Relaxed structures: LaBiFe2O6

Biaxial strain was applied to LaBiFe2O6 in the (0001) plane. Positive strain is tensile. The atoms and the rest of the lattice relaxed, so that the only stress is the imposed one.

LaBiFe2O6 (R3), spin-polarized, relaxed in r2SCAN:
{"group": "R3", "cell": {"a": 5.605, "c": 13.695}, "sites": [["Bi", "3a", 0, 0, 0.005], ["Fe", "3a", 0, 0, 0.2822], ["Fe", "3a", 0, 0, 0.776], ["La", "3a", 0, 0, 0.5223], ["O", "9b", 0.0056, 0.427, 0.0402], ["O", "9b", 0.0181, 0.5823, 0.5467]]}

LaBiFe2O6 (R3), -1.6% biaxial strain in the (0001) plane, spin-polarized, relaxed in r2SCAN:
{"group": "R3", "cell": {"a": 5.515, "c": 13.892}, "sites": [["Bi", "3a", 0, 0, 0.0049], ["Fe", "3a", 0, 0, 0.2827], ["Fe", "3a", 0, 0, 0.7768], ["La", "3a", 0, 0, 0.5211], ["O", "9b", 0.0064, 0.4289, 0.0406], ["O", "9b", 0.0171, 0.5783, 0.5463]]}

LaBiFe2O6 (R3), -1.6% biaxial strain in the (0001) plane, spin-polarized, relaxed in PBEsol (doubtful):
{"group": "R3", "cell": {"a": 5.379, "c": 13.394}, "sites": [["Bi", "3a", 0, 0, 0.988], ["Fe", "3a", 0, 0, 0.2192], ["Fe", "3a", 0, 0, 0.7124], ["La", "3a", 0, 0, 0.4709], ["O", "9b", 0.1173, 0.3417, 0.2984], ["O", "9b", 0.1213, 0.7824, 0.7894]]}

LaBiFe2O6 (R3), -0.8% biaxial strain in the (0001) plane, spin-polarized, relaxed in r2SCAN:
{"group": "R3", "cell": {"a": 5.56, "c": 13.789}, "sites": [["Bi", "3a", 0, 0, 0.0049], ["Fe", "3a", 0, 0, 0.2825], ["Fe", "3a", 0, 0, 0.7764], ["La", "3a", 0, 0, 0.5218], ["O", "9b", 0.0061, 0.428, 0.0404], ["O", "9b", 0.0177, 0.5804, 0.5465]]}

LaBiFe2O6 (R3), -0.8% biaxial strain in the (0001) plane, spin-polarized, relaxed in PBEsol (doubtful):
{"group": "R3", "cell": {"a": 5.423, "c": 13.292}, "sites": [["Bi", "3a", 0, 0, 0.0121], ["Fe", "3a", 0, 0, 0.2875], ["Fe", "3a", 0, 0, 0.7805], ["La", "3a", 0, 0, 0.5292], ["O", "9b", 0.0059, 0.554, 0.544], ["O", "9b", 0.0088, 0.4489, 0.0349]]}

LaBiFe2O6 (R3), +0.8% biaxial strain in the (0001) plane, spin-polarized, relaxed in r2SCAN:
{"group": "R3", "cell": {"a": 5.65, "c": 13.605}, "sites": [["Bi", "3a", 0, 0, 0.0047], ["Fe", "3a", 0, 0, 0.282], ["Fe", "3a", 0, 0, 0.7756], ["La", "3a", 0, 0, 0.5228], ["O", "9b", 0.0054, 0.4265, 0.04], ["O", "9b", 0.0188, 0.5842, 0.5469]]}

LaBiFe2O6 (R3), +0.8% biaxial strain in the (0001) plane, spin-polarized, relaxed in PBEsol (doubtful):
{"group": "R3", "cell": {"a": 5.51, "c": 12.975}, "sites": [["Bi", "3a", 0, 0, 0.017], ["Fe", "3a", 0, 0, 0.2839], ["Fe", "3a", 0, 0, 0.7839], ["La", "3a", 0, 0, 0.5329], ["O", "9b", 0.0207, 0.5689, 0.5395], ["O", "9b", 0.1075, 0.3428, 0.37]]}

LaBiFe2O6 (R3), +1.6% biaxial strain in the (0001) plane, spin-polarized, relaxed in r2SCAN:
{"group": "R3", "cell": {"a": 5.695, "c": 13.522}, "sites": [["Bi", "3a", 0, 0, 0.0045], ["Fe", "3a", 0, 0, 0.2818], ["Fe", "3a", 0, 0, 0.7752], ["La", "3a", 0, 0, 0.5232], ["O", "9b", 0.005, 0.426, 0.0399], ["O", "9b", 0.0194, 0.5859, 0.5472]]}

LaBiFe2O6 (R3), +1.6% biaxial strain in the (0001) plane, spin-polarized, relaxed in PBEsol (doubtful):
{"group": "R3", "cell": {"a": 5.554, "c": 12.88}, "sites": [["Bi", "3a", 0, 0, 0.017], ["Fe", "3a", 0, 0, 0.2836], ["Fe", "3a", 0, 0, 0.7838], ["La", "3a", 0, 0, 0.5336], ["O", "9b", 0.022, 0.5721, 0.5397], ["O", "9b", 0.1063, 0.3436, 0.3697]]}

LaBiFe2O6 (R3), +1.6% biaxial strain in the (0001) plane, other dimensions held, spin-polarized, relaxed in r2SCAN:
{"group": "R3", "cell": {"a": 5.695, "c": 13.693}, "sites": [["Bi", "3a", 0, 0, 0.0026], ["Fe", "3a", 0, 0, 0.282], ["Fe", "3a", 0, 0, 0.7744], ["La", "3a", 0, 0, 0.5209], ["O", "9b", 0.0058, 0.4274, 0.0409], ["O", "9b", 0.0189, 0.5853, 0.5479]]}

LaBiFe2O6 (R3), +1.6% biaxial strain in the (0001) plane, other dimensions held, spin-polarized, relaxed in PBEsol (doubtful):
{"group": "R3", "cell": {"a": 5.554, "c": 13.078}, "sites": [["Bi", "3a", 0, 0, 0.0143], ["Fe", "3a", 0, 0, 0.2847], ["Fe", "3a", 0, 0, 0.7836], ["La", "3a", 0, 0, 0.5329], ["O", "9b", 0.0228, 0.5721, 0.5402], ["O", "9b", 0.1077, 0.3435, 0.37]]}
